Relaxed structures: CuAlO2

In CuAlO2, a fraction x of the Al atoms was replaced by Sc. Every composition used one cell of 12 atoms with 3 of these sites, and the atoms and the lattice relaxed.

Cu3ScAl2O6 (C2/m), relaxed in r2SCAN (VASP):
{"group": "C2/m", "cell": {"a": 5.143, "b": 8.911, "c": 5.921, "beta": 106.89}, "sites": [["Al", "4h", 0, 0.1666, 0.5], ["Cu", "2a", 0, 0, 0], ["Cu", "4g", 0, 0.3231, 0], ["O", "4i", 0.0809, 0, 0.3262], ["O", "8j", 0.1222, 0.3196, 0.3265], ["Sc", "2d", 0, 0.5, 0.5]]}

Cu3Sc2AlO6 (C2/m), relaxed in r2SCAN (VASP):
{"group": "C2/m", "cell": {"a": 5.371, "b": 9.31, "c": 5.949, "beta": 107.7}, "sites": [["Al", "2d", 0, 0.5, 0.5], ["Cu", "2a", 0, 0, 0], ["Cu", "4g", 0, 0.3473, 0], ["O", "4i", 0.1336, 0, 0.3237], ["O", "8j", 0.0939, 0.3469, 0.3241], ["Sc", "4h", 0, 0.1667, 0.5]]}

Cu3Sc2AlO6 (C2/m), relaxed in PBEsol (VASP):
{"group": "C2/m", "cell": {"a": 5.358, "b": 9.285, "c": 5.918, "beta": 107.74}, "sites": [["Al", "2d", 0, 0.5, 0.5], ["Cu", "2a", 0, 0, 0], ["Cu", "4g", 0, 0.3457, 0], ["O", "4i", 0.1325, 0, 0.3235], ["O", "8j", 0.0944, 0.3461, 0.3238], ["Sc", "4h", 0, 0.1667, 0.5]]}
